Crystal record: CuCo2Ni (Pmm2)

This crystal was built from RhCo2Ni (Pmm2; itself made from Co by substitution) by replacing Rh by Cu.

Method
PBE: plane-wave DFT (GPAW), gave the structure
PET-OMat-S: machine-learned potential, relaxed for itself
r2SCAN: meta-GGA DFT (VASP), at the PBE geometry

Computing times, on virtual CPUs of a shared server
Method | k-points | One run
PBE (GPAW) | 15×10×9 | 3.9 min on 8 CPUs
r2SCAN (VASP) | 15×10×9 | not given
PET-OMat-S | n/a | under 1 s on 1 CPU
One run is the wall time to compute the 4-atom cell from scratch, at fixed geometry with those k-points, plus any analysis of its bands, orbitals and charges, which differs between methods.

The density of states is a broadened average over interpolated bands, and can be 20% or more from the value at the Fermi level itself. The Fermi velocity is from interpolated bands, which at times puts it 10 to 20% too low. The spins were started parallel, and another order may lie lower.

Properties
Property | PBE | PET-OMat-S | r2SCAN
Formation energy (eV/atom) | 0.093 | 0.096 | n/a
Spin moment per atom (μB) | 0.98 | n/a | 1.08
Volume per atom (Å³) | 11.21 | 11.07 | n/a
Bulk modulus (GPa) | n/a | 189 | n/a
Density of states at E_F (states/eV per atom) | 1.07 | n/a | 0.88
Mean Fermi velocity (10⁵ m/s) | 2.6 | n/a | 3.0

It has no band gap in PBE, and the states at the Fermi level are mainly Co d and Ni d.

Stability
At 0 K, PET-OMat-S finds no imaginary vibration in a supercell of 64 atoms. In PBE it is unstable against its elements.

Structure
{"space_group": "Pmm2 (No. 25)", "abc_angstrom": [2.497, 4.142, 4.336], "angles": [90, 90, 90], "sites": [["Co", "1c", 0.5, 0, 0.8313], ["Co", "1a", 0, 0, 0.3368], ["Ni", "1b", 0, 0.5, 0.6663], ["Cu", "1d", 0.5, 0.5, 0.1656]]}